Computed properties of Ti2Co2Cu2InAl (P-4m2)

Ti2Co2Cu2InAl was derived from Ti2Co2Cu2GaAl (P-4m2) by replacing Ga by In.

Method
r2SCAN: meta-GGA DFT (VASP), gave the structure
PBEsol: plane-wave DFT (VASP), relaxed for itself
SevenNet-l3i5: machine-learned potential, relaxed for itself

Computing times, on virtual CPUs of a shared Intel Xeon server
Method | k-points | One run
r2SCAN (VASP) | 9×9×7 | not given
r2SCAN (GPAW) | 9×9×7 | 2.1 min on 8 CPUs
PBEsol (VASP) | 9×9×7 | not given
v2-sregTM (VASP) | 9×9×7 | not given
SevenNet-l3i5 | n/a | 1 s on 1 CPU
One run is the wall time to compute the 8-atom cell from scratch, at fixed geometry with those k-points, plus any analysis of its bands, orbitals and charges, which differs between methods.

The properties listed below are for a state with no moment on Co. The density of states is a broadened average over interpolated bands, and can be 20% or more from the value at the Fermi level itself.

Structure
{"space_group": "P-4m2 (No. 115)", "abc_angstrom": [4.216, 4.216, 6.07], "angles": [90, 90, 90], "sites": [["Al", "1d", 0, 0, 0.5], ["Ti", "1a", 0, 0, 0], ["Ti", "1c", 0.5, 0.5, 0.5], ["Co", "2g", 0, 0.5, 0.2697], ["Cu", "2g", 0.5, 0, 0.2683], ["In", "1b", 0.5, 0.5, 0]]}

Stability
At 0 K, SevenNet-l3i5 finds it unstable, with imaginary vibration in a supercell of 64 atoms (down to 47i cm⁻¹).

Properties
Property | Method and value
Formation energy (eV/atom) | r2SCAN gives −0.259, PBEsol gives −0.309, SevenNet-l3i5 gives −0.352
Volume per atom (Å³) | r2SCAN gives 13.49, PBEsol gives 13.29, SevenNet-l3i5 gives 13.72
Bulk modulus (GPa) | SevenNet-l3i5 gives 142
Density of states at E_F (states/eV per atom) | r2SCAN gives 0.87, PBEsol gives 0.90

It has no band gap in r2SCAN, and the states at the Fermi level are mainly Co d and Ti d.